Triclinic ScAgSn2Se4 from first principles

This crystal was built from ScAgSn2Se4 (P2/m) by rearranging the Sc and Ag atoms into a pattern of space group P1.

How was it computed?
r2SCAN: meta-GGA DFT (VASP), gave the structure
HSE06: hybrid DFT (VASP), at the r2SCAN geometry

Computing times, on virtual CPUs of a shared Intel Xeon server
Method | k-points | One run
r2SCAN (VASP) | 3×3×2 | not given
r2SCAN (GPAW) | 3×3×2 | 1.9 h on 8 CPUs
mTASK (VASP) | 3×3×2 | not given
M11 (VASP) | 2×2×1 | not given
HSE06 (VASP) | 2×2×1 | not given
One run is the wall time to compute the 24-atom cell from scratch, at fixed geometry with those k-points, plus any analysis of its bands, orbitals and charges, which differs between methods.

Where are the atoms?
The crystal is triclinic (P1). Its primitive cell in extended XYZ format, in Å:
24
Lattice="7.0332 -4.0623 -0.0112 -4.72 -0.0157 -6.864 7.1163 8.2133 -0.0188" pbc="T T T"
Sc 3.511 1.996 -0.013
Sc -1.192 -2.033 -6.841
Sc 2.319 -4.056 -6.863
Ag 10.671 2.158 -0.024
Ag 2.36 4.131 -6.866
Ag 2.305 -0.027 -6.815
Se 9.431 4.207 -1.627
Se 2.397 4.005 -1.684
Se 2.357 -0.015 -1.447
Se -0.138 -0.001 -5.388
Se 7.19 4.261 -5.29
Se -0.062 3.974 -5.301
Se 3.581 -2.101 -5.418
Se 3.577 6.254 -5.331
Se 3.559 2.08 -5.247
Se 5.774 -2.13 -1.498
Se 6.035 6.277 -1.594
Se 5.789 2.017 -1.671
Sn 8.242 6.168 -3.371
Sn 8.293 2.118 -3.341
Sn 1.243 2.114 -3.588
Sn 11.806 4.148 -3.416
Sn 4.67 4 -3.384
Sn 4.717 0.064 -3.575

What does the calculation predict?
Band gap (eV): r2SCAN gives 0.59, HSE06 gives 0.93
Formation energy (eV/atom): r2SCAN gives −0.800
Volume per atom (Å³): r2SCAN gives 24.82
Harmonic-mean electron mass (m_e): r2SCAN gives 0.753

In r2SCAN the gap is indirect; the valence edge is mainly Se p and Sn s. M11 typically makes a semiconductor's gap 4.2 eV too wide. The hybrid M11 in the program VASP disagrees on the band gap, giving 5.05 eV. PBEsol in the program GPAW disagrees on the band gap, giving 0.21 eV.

What is known of its stability?
At 0 K, the machine-learned potential PET-OMat-S finds no imaginary vibration at the zone centre.